Relaxed structures: HfZr2TaN4

In HfZr2TaN4, every Ta atom was replaced by V, Mo or W. Each began in the structure of HfZr2TaN4, and the atoms and the lattice relaxed within its symmetry.

HfZr2TaN4 (P2/m), relaxed in PBEsol:
{"group": "P2/m", "cell": {"a": 5.495, "b": 3.176, "c": 5.502, "beta": 109.36}, "sites": [["Hf", "1a", 0, 0, 0], ["N", "2m", 0.2565, 0, 0.7618], ["N", "2n", 0.2489, 0.5, 0.2401], ["Ta", "1e", 0.5, 0.5, 0], ["Zr", "1f", 0, 0.5, 0.5], ["Zr", "1g", 0.5, 0, 0.5]]}

HfZr2TaN4 (P2/m), relaxed in HSE06:
{"group": "P2/m", "cell": {"a": 5.509, "b": 3.179, "c": 5.526, "beta": 109.48}, "sites": [["Hf", "1a", 0, 0, 0], ["N", "2m", 0.2547, 0, 0.7608], ["N", "2n", 0.2472, 0.5, 0.2409], ["Ta", "1e", 0.5, 0.5, 0], ["Zr", "1f", 0, 0.5, 0.5], ["Zr", "1g", 0.5, 0, 0.5]]}

HfZr2VN4 (P2/m), spin-polarized, relaxed in PBEsol:
{"group": "P2/m", "cell": {"a": 5.427, "b": 3.159, "c": 5.439, "beta": 109.77}, "sites": [["Hf", "1a", 0, 0, 0], ["N", "2m", 0.2586, 0, 0.7627], ["N", "2n", 0.2501, 0.5, 0.2411], ["V", "1e", 0.5, 0.5, 0], ["Zr", "1f", 0, 0.5, 0.5], ["Zr", "1g", 0.5, 0, 0.5]]}

HfZr2VN4 (P2/m), spin-polarized, relaxed in HSE06:
{"group": "P2/m", "cell": {"a": 5.468, "b": 3.206, "c": 5.476, "beta": 109.64}, "sites": [["Hf", "1a", 0, 0, 0], ["N", "2m", 0.2501, 0, 0.7536], ["N", "2n", 0.2465, 0.5, 0.2446], ["V", "1e", 0.5, 0.5, 0], ["Zr", "1f", 0, 0.5, 0.5], ["Zr", "1g", 0.5, 0, 0.5]]}

HfZr2MoN4 (P2/m), unstable to distortion according to a learned potential, relaxed in PBEsol:
{"group": "P2/m", "cell": {"a": 5.467, "b": 3.171, "c": 5.484, "beta": 109.75}, "sites": [["Hf", "1a", 0, 0, 0], ["Mo", "1f", 0, 0.5, 0.5], ["N", "2m", 0.2469, 0, 0.7518], ["N", "2n", 0.2467, 0.5, 0.2433], ["Zr", "1e", 0.5, 0.5, 0], ["Zr", "1g", 0.5, 0, 0.5]]}

HfZr2MoN4 (P2/m), unstable to distortion according to a learned potential, relaxed in HSE06:
{"group": "P2/m", "cell": {"a": 5.462, "b": 3.202, "c": 5.505, "beta": 109.94}, "sites": [["Hf", "1a", 0, 0, 0], ["Mo", "1f", 0, 0.5, 0.5], ["N", "2m", 0.2548, 0, 0.7589], ["N", "2n", 0.2513, 0.5, 0.2387], ["Zr", "1e", 0.5, 0.5, 0], ["Zr", "1g", 0.5, 0, 0.5]]}

HfZr2WN4 (P2/m), unstable to distortion according to a learned potential, relaxed in PBEsol:
{"group": "P2/m", "cell": {"a": 5.463, "b": 3.165, "c": 5.482, "beta": 109.69}, "sites": [["Hf", "1a", 0, 0, 0], ["N", "2m", 0.241, 0, 0.7459], ["N", "2n", 0.2434, 0.5, 0.2465], ["W", "1f", 0, 0.5, 0.5], ["Zr", "1e", 0.5, 0.5, 0], ["Zr", "1g", 0.5, 0, 0.5]]}

HfZr2WN4 (P2/m), unstable to distortion according to a learned potential, relaxed in HSE06:
{"group": "P2/m", "cell": {"a": 5.462, "b": 3.195, "c": 5.489, "beta": 109.91}, "sites": [["Hf", "1a", 0, 0, 0], ["N", "2m", 0.2478, 0, 0.7528], ["N", "2n", 0.2483, 0.5, 0.241], ["W", "1f", 0, 0.5, 0.5], ["Zr", "1e", 0.5, 0.5, 0], ["Zr", "1g", 0.5, 0, 0.5]]}

HfZr2VN4 (P2/m), held on the lattice of HfZr2TaN4, spin-polarized, relaxed in r2SCAN:
{"group": "P2/m", "cell": {"a": 5.528, "b": 3.196, "c": 5.539, "beta": 109.37}, "sites": [["Hf", "1a", 0, 0, 0], ["N", "2m", 0.2517, 0, 0.7569], ["N", "2n", 0.2462, 0.5, 0.242], ["V", "1e", 0.5, 0.5, 0], ["Zr", "1f", 0, 0.5, 0.5], ["Zr", "1g", 0.5, 0, 0.5]]}

HfZr2VN4 (P2/m), held on the lattice of HfZr2TaN4, spin-polarized, relaxed in PBEsol:
{"group": "P2/m", "cell": {"a": 5.495, "b": 3.175, "c": 5.502, "beta": 109.36}, "sites": [["Hf", "1a", 0, 0, 0], ["N", "2m", 0.2572, 0, 0.7616], ["N", "2n", 0.249, 0.5, 0.2414], ["V", "1e", 0.5, 0.5, 0], ["Zr", "1f", 0, 0.5, 0.5], ["Zr", "1g", 0.5, 0, 0.5]]}

HfZr2VN4 (P2/m), held on the lattice of HfZr2TaN4, spin-polarized, relaxed in HSE06:
{"group": "P2/m", "cell": {"a": 5.509, "b": 3.179, "c": 5.526, "beta": 109.47}, "sites": [["Hf", "1a", 0, 0, 0], ["N", "2m", 0.2497, 0, 0.7534], ["N", "2n", 0.2457, 0.5, 0.2447], ["V", "1e", 0.5, 0.5, 0], ["Zr", "1f", 0, 0.5, 0.5], ["Zr", "1g", 0.5, 0, 0.5]]}
